In2Ga2PN2Sb (P-4)

This crystal was built from In4PAs2Sb (I-4; itself made from InAs by substitution) by replacing As by N, then making a 2 + 2 superlattice of In and Ga (001) planes.

We optimised the atoms and lattice with plane-wave r2SCAN in VASP, keeping the symmetry. We then ran the hybrid HSE06 (VASP) on the result. For comparison we relaxed it with PBEsol (VASP).

Computing times, on virtual CPUs of a shared Intel Xeon server
Method | k-points | One run
r2SCAN (VASP) | 6×6×3 | 2.8 min on 8 CPUs
PBEsol (VASP) | 6×6×3 | 4.6 min on 2 CPUs
MVS (VASP) | 6×6×3 | 4.4 min on 4 CPUs
HSE06 (VASP) | 4×4×2 | 43 min on 16 CPUs
One run is the wall time to compute the 16-atom cell from scratch, at fixed geometry with those k-points, plus any analysis of its bands, orbitals and charges, which differs between methods.

Spin-orbit coupling is left out of the properties listed below, though the crystal holds Sb. The formation energy's elemental references include orthorhombic P. The density of states is a broadened average over interpolated bands, and can be 20% or more from the value at the Fermi level itself.

Property | r2SCAN | HSE06 | PBEsol
Band gap (eV) | 0.06 | 0.44 | 0.00
Formation energy (eV/atom) | −0.118 | n/a | −0.046
Volume per atom (Å³) | 19.22 | n/a | 18.98
Density of states within 0.4 eV of E_F (states/eV per atom) | n/a | n/a | 0.21

At 0 K, the machine-learned potential MACE-MPA-0 finds no imaginary vibration in a supercell of 64 atoms.

The crystal is tetragonal (P-4). Its primitive cell in POSCAR format:
In2Ga2PN2Sb
1.0
0 -5.4012 0
-5.4012 0 0
0 0 -10.5396
P N Ga In Sb
2 4 4 4 2
Direct
0.5 0 0.75
0 0.5 0.25
0 0 0.9723
0.5 0.5 0.5277
0 0.5 0.75
0.5 0 0.25
0.8256 0.2343 0.8582
0.1744 0.7657 0.8582
0.2657 0.3256 0.6418
0.7343 0.6744 0.6418
0.3235 0.7377 0.3801
0.6765 0.2623 0.3801
0.7623 0.8235 0.1199
0.2377 0.1765 0.1199
0.5 0.5 0.9777
0 0 0.5223